Relaxed structures: AuCu2SiS4

In AuCu2SiS4, every Au atom was replaced by Ag or In. Each began in the structure of AuCu2SiS4, and the atoms and the lattice relaxed within its symmetry.

AuCu2SiS4 (I-42m), relaxed in LDA (VASP):
{"group": "I-42m", "cell": {"a": 5.32, "c": 9.995}, "sites": [["Au", "2a", 0, 0, 0], ["Cu", "4d", 0, 0.5, 0.25], ["S", "8i", 0.2271, 0.2271, 0.6293], ["Si", "2b", 0, 0, 0.5]]}

AuCu2SiS4 (I-42m), relaxed in r2SCAN+D3(BJ) (our DFT code):
{"group": "I-42m", "cell": {"a": 5.397, "c": 10.004}, "sites": [["Au", "2a", 0, 0, 0], ["Cu", "4d", 0, 0.5, 0.25], ["S", "8i", 0.2238, 0.2238, 0.6278], ["Si", "2b", 0, 0, 0.5]]}

AgCu2SiS4 (I-42m), relaxed in PBEsol (our DFT code):
{"group": "I-42m", "cell": {"a": 5.394, "c": 10.002}, "sites": [["Ag", "2a", 0, 0, 0], ["Cu", "4d", 0, 0.5, 0.25], ["S", "8i", 0.2245, 0.2245, 0.6297], ["Si", "2b", 0, 0, 0.5]]}

AgCu2SiS4 (I-42m), relaxed in LDA (VASP):
{"group": "I-42m", "cell": {"a": 5.34, "c": 9.948}, "sites": [["Ag", "2a", 0, 0, 0], ["Cu", "4d", 0, 0.5, 0.25], ["S", "8i", 0.2259, 0.2259, 0.63], ["Si", "2b", 0, 0, 0.5]]}

AgCu2SiS4 (I-42m), relaxed in r2SCAN+D3(BJ) (our DFT code):
{"group": "I-42m", "cell": {"a": 5.446, "c": 9.901}, "sites": [["Ag", "2a", 0, 0, 0], ["Cu", "4d", 0, 0.5, 0.25], ["S", "8i", 0.2215, 0.2215, 0.6294], ["Si", "2b", 0, 0, 0.5]]}

InCu2SiS4 (I-42m), unstable to distortion according to a learned potential, relaxed in r2SCAN (our DFT code):
{"group": "I-42m", "cell": {"a": 5.732, "c": 9.628}, "sites": [["Cu", "4d", 0, 0.5, 0.25], ["In", "2a", 0, 0, 0], ["S", "8i", 0.2087, 0.2087, 0.6358], ["Si", "2b", 0, 0, 0.5]]}

InCu2SiS4 (I-42m), unstable to distortion according to a learned potential, relaxed in PBEsol (our DFT code):
{"group": "I-42m", "cell": {"a": 5.683, "c": 9.561}, "sites": [["Cu", "4d", 0, 0.5, 0.25], ["In", "2a", 0, 0, 0], ["S", "8i", 0.2102, 0.2102, 0.6379], ["Si", "2b", 0, 0, 0.5]]}

InCu2SiS4 (I-42m), unstable to distortion according to a learned potential, relaxed in LDA (VASP):
{"group": "I-42m", "cell": {"a": 5.628, "c": 9.513}, "sites": [["Cu", "4d", 0, 0.5, 0.25], ["In", "2a", 0, 0, 0], ["S", "8i", 0.2113, 0.2113, 0.6382], ["Si", "2b", 0, 0, 0.5]]}

InCu2SiS4 (I-42m), unstable to distortion according to a learned potential, relaxed in r2SCAN+D3(BJ) (our DFT code):
{"group": "I-42m", "cell": {"a": 5.718, "c": 9.487}, "sites": [["Cu", "4d", 0, 0.5, 0.25], ["In", "2a", 0, 0, 0], ["S", "8i", 0.2093, 0.2093, 0.6363], ["Si", "2b", 0, 0, 0.5]]}

InCu2SiS4 (I-42m), held on the lattice of AuCu2SiS4, relaxed in r2SCAN (our DFT code):
{"group": "I-42m", "cell": {"a": 5.422, "c": 10.088}, "sites": [["Cu", "4d", 0, 0.5, 0.25], ["In", "2a", 0, 0, 0], ["S", "8i", 0.2108, 0.2108, 0.6347], ["Si", "2b", 0, 0, 0.5]]}

InCu2SiS4 (I-42m), held on the lattice of AuCu2SiS4, relaxed in PBEsol (our DFT code):
{"group": "I-42m", "cell": {"a": 5.362, "c": 10.065}, "sites": [["Cu", "4d", 0, 0.5, 0.25], ["In", "2a", 0, 0, 0], ["S", "8i", 0.212, 0.212, 0.6366], ["Si", "2b", 0, 0, 0.5]]}

InCu2SiS4 (I-42m), held on the lattice of AuCu2SiS4, relaxed in LDA (VASP):
{"group": "I-42m", "cell": {"a": 5.32, "c": 9.994}, "sites": [["Cu", "4d", 0, 0.5, 0.25], ["In", "2a", 0, 0, 0], ["S", "8i", 0.2127, 0.2127, 0.637], ["Si", "2b", 0, 0, 0.5]]}

InCu2SiS4 (I-42m), held on the lattice of AuCu2SiS4, relaxed in r2SCAN+D3(BJ) (our DFT code):
{"group": "I-42m", "cell": {"a": 5.397, "c": 10.004}, "sites": [["Cu", "4d", 0, 0.5, 0.25], ["In", "2a", 0, 0, 0], ["S", "8i", 0.2112, 0.2112, 0.635], ["Si", "2b", 0, 0, 0.5]]}
